Crystal record: Sc2CS (P3m1)

This crystal was derived from Ga2CSe (P3m1; itself made from GaN by substitution) by replacing Ga by Sc, then replacing Se by S.

Method
The geometry is from PBE (VASP, 520 eV cutoff) under symmetry constraints. Single-point runs followed with G0W0@PBE (VASP). Values from the machine-learned potential PET-OMat-S+D3(BJ) follow a separate relaxation.

Computing times, on virtual CPUs of a shared server
Method | k-points | One run
PBE (VASP) | 9×9×5 | 71 s on 1 CPU
G0W0@PBE (VASP) | 4×4×2 | 7.2 min on 6 CPUs
PET-OMat-S+D3(BJ) | n/a | under 1 s on 1 CPU
One run is the wall time to compute the 4-atom cell from scratch, at fixed geometry with those k-points, plus any analysis of its bands, orbitals and charges, which differs between methods.

The G0W0@PBE gap is rough, as its k-mesh is coarse. The formation energy's elemental references include diamond-cubic C and the S8 molecule. In PBE, the conduction edge lies off the points of symmetry and was only roughly located, which at times puts the electron mass 10% or more off.

Structure
The crystal is trigonal (P3m1). Its primitive cell in POSCAR format:
Sc2CS
1.0
3.8079 0 0
-1.9039 3.2977 0
0 0 6.4092
C Sc S
1 2 1
Direct
0 0 0.8707
0 0 0.5503
0.6667 0.3333 0.9577
0.6667 0.3333 0.3713

Stability
At 0 K, PBE finds no imaginary vibration at the zone centre.

Properties
Band gap (eV): PBE gives 1.29, G0W0@PBE gives 2.11
Formation energy (eV/atom): PBE gives −0.903, PET-OMat-S+D3(BJ) gives −0.925
Volume per atom (Å³): PBE gives 20.12, PET-OMat-S+D3(BJ) gives 19.49
Bulk modulus (GPa): PBE gives 77, PET-OMat-S+D3(BJ) gives 81
Harmonic-mean electron mass (m_e): PBE gives 1.199
Shear modulus (GPa): PBE gives 21, PET-OMat-S+D3(BJ) gives 21
Debye temperature from elasticity (K): PBE gives 338, PET-OMat-S+D3(BJ) gives 340
Highest TO phonon at Γ (cm⁻¹): PBE gives 645, PET-OMat-S+D3(BJ) gives 654

In PBE the valence edge is mainly C p and Sc d; the conduction edge is mainly Sc d.